Relaxed structures: MnCO3

A uniaxial stress strained MnCO3 along [0001]. Positive strain is tensile. Indices refer to the conventional cell of the ordered crystal (R-3c). The atoms and the rest of the lattice relaxed, so that the only stress is the imposed one.

MnCO3 (R-3c), -2% uniaxial strain along [0001], spin-polarized, relaxed in r2SCAN (VASP):
{"group": "R-3c", "cell": {"a": 4.799, "c": 15.203}, "sites": [["C", "6a", 0, 0, 0.25], ["Mn", "6b", 0, 0, 0], ["O", "18e", 0, 0.2691, 0.25]]}

MnCO3 (R-3c), -2% uniaxial strain along [0001], spin-polarized, relaxed in PBEsol (VASP):
{"group": "R-3c", "cell": {"a": 4.773, "c": 15.055}, "sites": [["C", "6a", 0, 0, 0.25], ["Mn", "6b", 0, 0, 0], ["O", "18e", 0, 0.2714, 0.25]]}

MnCO3 (R-3c), -1% uniaxial strain along [0001], spin-polarized, relaxed in r2SCAN (VASP):
{"group": "R-3c", "cell": {"a": 4.787, "c": 15.358}, "sites": [["C", "6a", 0, 0, 0.25], ["Mn", "6b", 0, 0, 0], ["O", "18e", 0, 0.2698, 0.25]]}

MnCO3 (R-3c), -1% uniaxial strain along [0001], spin-polarized, relaxed in PBEsol (VASP):
{"group": "R-3c", "cell": {"a": 4.761, "c": 15.209}, "sites": [["C", "6a", 0, 0, 0.25], ["Mn", "6b", 0, 0, 0], ["O", "18e", 0, 0.2721, 0.25]]}

MnCO3 (R-3c), +1% uniaxial strain along [0001], spin-polarized, relaxed in r2SCAN (VASP):
{"group": "R-3c", "cell": {"a": 4.763, "c": 15.668}, "sites": [["C", "6a", 0, 0, 0.25], ["Mn", "6b", 0, 0, 0], ["O", "18e", 0, 0.2712, 0.75]]}

MnCO3 (R-3c), +1% uniaxial strain along [0001], spin-polarized, relaxed in PBEsol (VASP):
{"group": "R-3c", "cell": {"a": 4.738, "c": 15.516}, "sites": [["C", "6a", 0, 0, 0.25], ["Mn", "6b", 0, 0, 0], ["O", "18e", 0, 0.2735, 0.25]]}

MnCO3 (R-3c), +2% uniaxial strain along [0001], spin-polarized, relaxed in r2SCAN (VASP):
{"group": "R-3c", "cell": {"a": 4.752, "c": 15.823}, "sites": [["C", "6a", 0, 0, 0.25], ["Mn", "6b", 0, 0, 0], ["O", "18e", 0, 0.2719, 0.25]]}

MnCO3 (R-3c), +2% uniaxial strain along [0001], spin-polarized, relaxed in PBEsol (VASP):
{"group": "R-3c", "cell": {"a": 4.727, "c": 15.67}, "sites": [["C", "6a", 0, 0, 0.25], ["Mn", "6b", 0, 0, 0], ["O", "18e", 0, 0.2742, 0.75]]}

MnCO3 (R-3c), +2% uniaxial strain along [0001], other dimensions held, spin-polarized, relaxed in r2SCAN (VASP):
{"group": "R-3c", "cell": {"a": 4.775, "c": 15.823}, "sites": [["C", "6a", 0, 0, 0.25], ["Mn", "6b", 0, 0, 0], ["O", "18e", 0, 0.2708, 0.25]]}

MnCO3 (R-3c), +2% uniaxial strain along [0001], other dimensions held, spin-polarized, relaxed in PBEsol (VASP):
{"group": "R-3c", "cell": {"a": 4.75, "c": 15.67}, "sites": [["C", "6a", 0, 0, 0.25], ["Mn", "6b", 0, 0, 0], ["O", "18e", 0, 0.273, 0.75]]}
